Relaxed structures: Ni6SnSe2

Films of Ni6SnSe2 with (100) faces were cut to different thicknesses. Each has the bulk's composition, and bare surfaces. Indices refer to the conventional cell of the ordered crystal (I4mm). The in-plane lattice was held at the bulk's, and all atoms relaxed.

Ni6SnSe2 (I4mm), relaxed in r2SCAN:
{"group": "I4mm", "cell": {"a": 3.665, "c": 18.565}, "sites": [["Ni", "2a", 0, 0, 0.7004], ["Ni", "2a", 0, 0, 0.9991], ["Ni", "4b", 0, 0.5, 0.1006], ["Ni", "4b", 0, 0.5, 0.3992], ["Se", "2a", 0, 0, 0.1835], ["Se", "2a", 0, 0, 0.8231], ["Sn", "2a", 0, 0, 0.5008]]}

Ni6SnSe2 (I4mm), relaxed in PBEsol:
{"group": "I4mm", "cell": {"a": 3.644, "c": 18.442}, "sites": [["Ni", "2a", 0, 0, 0.6998], ["Ni", "2a", 0, 0, 0.9992], ["Ni", "4b", 0, 0.5, 0.1015], ["Ni", "4b", 0, 0.5, 0.3984], ["Se", "2a", 0, 0, 0.1851], ["Se", "2a", 0, 0, 0.822], ["Sn", "2a", 0, 0, 0.5007]]}

The (100) surface of Ni6SnSe2 (I4mm), 3.6 Å film, relaxed in r2SCAN:
18
Lattice="18.564 0 0 0 3.6654 0 0 0 14.8221" pbc="T T F"
Sn 0.271 1.833 5.982
Ni 17.102 0 6.12
Se 12.251 1.833 6.065
Ni 10.765 0 6.534
Ni 1.909 0 6.702
Ni 9.19 1.833 6.82
Ni 7.454 0 7.136
Ni 13.084 0 7.229
Se 6.063 1.833 7.158
Ni 3.802 1.833 7.593
Se 15.345 0 7.664
Ni 16.736 1.833 7.686
Ni 18.472 0 8.002
Ni 11.191 1.833 8.12
Ni 1.483 1.833 8.288
Ni 7.82 1.833 8.702
Se 2.969 0 8.757
Sn 9.553 0 8.84

The (100) surface of Ni6SnSe2 (I4mm), 3.6 Å film, relaxed in PBEsol:
18
Lattice="18.4415 0 0 0 3.6442 0 0 0 14.8221" pbc="T T F"
Sn 0.296 1.822 5.991
Se 12.157 1.822 6.042
Ni 16.99 0 6.113
Ni 10.683 0 6.502
Ni 1.938 0 6.721
Ni 9.131 1.822 6.819
Ni 7.394 0 7.153
Ni 12.977 0 7.248
Se 6.008 1.822 7.192
Se 15.229 0 7.631
Ni 3.756 1.822 7.574
Ni 16.614 1.822 7.669
Ni 18.352 0 8.003
Ni 11.158 1.822 8.101
Ni 1.462 1.822 8.32
Ni 7.769 1.822 8.709
Se 2.936 0 8.78
Sn 9.517 0 8.831

The (100) surface of Ni6SnSe2 (I4mm), 5.5 Å film, relaxed in r2SCAN:
27
Lattice="18.564 0 0 0 3.6654 0 0 0 16.6442" pbc="T T F"
Se 6.098 1.833 6.203
Sn 0.141 1.833 6.32
Ni 7.379 0 6.474
Se 12.377 1.833 6.511
Ni 10.962 0 6.608
Ni 9.101 1.833 6.577
Ni 16.978 0 6.719
Ni 1.993 0 6.773
Ni 3.889 1.833 6.896
Ni 0.161 0 8.322
Se 3.758 0 8.322
Sn 9.073 0 8.322
Ni 12.9 0 8.322
Se 15.284 0 8.322
Ni 1.847 1.833 8.322
Ni 7.171 1.833 8.322
Ni 10.923 1.833 8.322
Ni 16.745 1.833 8.322
Ni 3.889 1.833 9.748
Ni 1.993 0 9.871
Ni 16.978 0 9.925
Ni 10.962 0 10.037
Ni 9.101 1.833 10.067
Se 12.377 1.833 10.133
Ni 7.379 0 10.171
Sn 0.141 1.833 10.325
Se 6.098 1.833 10.441

The (100) surface of Ni6SnSe2 (I4mm), 5.5 Å film, relaxed in PBEsol:
27
Lattice="18.4415 0 0 0 3.6442 0 0 0 16.6442" pbc="T T F"
Se 6.047 1.822 6.227
Sn 0.135 1.822 6.325
Ni 7.327 0 6.483
Se 12.313 1.822 6.521
Ni 10.902 0 6.595
Ni 9.054 1.822 6.573
Ni 16.845 0 6.722
Ni 1.99 0 6.767
Ni 3.852 1.822 6.892
Ni 0.157 0 8.322
Se 3.74 0 8.322
Sn 9.028 0 8.322
Ni 12.81 0 8.322
Se 15.161 0 8.322
Ni 1.835 1.822 8.322
Ni 7.118 1.822 8.322
Ni 10.877 1.822 8.322
Ni 16.619 1.822 8.322
Ni 3.852 1.822 9.752
Ni 1.99 0 9.877
Ni 16.845 0 9.922
Ni 10.902 0 10.049
Ni 9.054 1.822 10.072
Se 12.313 1.822 10.123
Ni 7.327 0 10.161
Sn 0.135 1.822 10.319
Se 6.047 1.822 10.418

The (100) surface of Ni6SnSe2 (I4mm), 7.3 Å film, relaxed in r2SCAN:
36
Lattice="18.564 0 0 0 3.6654 0 0 0 18.4663" pbc="T T F"
Se 12.194 1.833 6.168
Sn 0.377 1.833 6.325
Ni 10.861 0 6.529
Ni 17.19 0 6.454
Se 6.002 1.833 6.501
Ni 7.292 0 6.689
Ni 9.049 1.833 6.656
Ni 2.087 0 6.893
Ni 3.838 1.833 7.178
Ni 12.984 0 7.908
Se 15.336 0 7.88
Ni 16.747 1.833 8.065
Ni 11.062 1.833 8.228
Ni 0.081 0 8.327
Sn 9.12 0 8.388
Ni 1.865 1.833 8.535
Ni 7.24 1.833 8.539
Se 3.569 0 8.723
Se 12.851 1.833 9.743
Ni 11.147 0 9.932
Ni 16.522 0 9.927
Ni 9.363 1.833 10.139
Sn 18.402 1.833 10.078
Ni 1.78 0 10.238
Ni 7.465 0 10.401
Ni 3.702 1.833 10.558
Se 6.054 1.833 10.586
Ni 13.12 0 11.289
Ni 11.369 1.833 11.574
Ni 18.331 0 11.81
Ni 16.574 1.833 11.777
Ni 1.579 1.833 11.937
Se 15.284 0 11.966
Ni 7.908 1.833 12.012
Sn 9.659 0 12.141
Se 2.912 0 12.298

The (100) surface of Ni6SnSe2 (I4mm), 7.3 Å film, relaxed in PBEsol:
36
Lattice="18.4415 0 0 0 3.6442 0 0 0 18.4663" pbc="T T F"
Se 12.129 1.822 6.187
Sn 0.36 1.822 6.347
Ni 10.79 0 6.518
Ni 17.042 0 6.49
Se 5.965 1.822 6.505
Ni 8.998 1.822 6.647
Ni 7.249 0 6.688
Ni 2.079 0 6.894
Ni 3.808 1.822 7.135
Ni 12.882 0 7.893
Se 15.203 0 7.914
Ni 16.612 1.822 8.093
Ni 11.014 1.822 8.233
Ni 0.087 0 8.336
Sn 9.07 0 8.387
Ni 1.884 1.822 8.541
Ni 7.182 1.822 8.533
Se 3.57 0 8.709
Se 12.791 1.822 9.757
Ni 11.105 0 9.925
Ni 16.403 0 9.934
Ni 9.307 1.822 10.13
Sn 18.291 1.822 10.079
Ni 1.793 0 10.233
Ni 7.391 0 10.374
Ni 3.661 1.822 10.573
Se 5.982 1.822 10.552
Ni 13.029 0 11.331
Ni 11.3 1.822 11.573
Ni 18.219 0 11.82
Ni 16.47 1.822 11.778
Ni 1.569 1.822 11.948
Se 15.186 0 11.962
Ni 7.821 1.822 11.977
Sn 9.58 0 12.12
Se 2.908 0 12.28
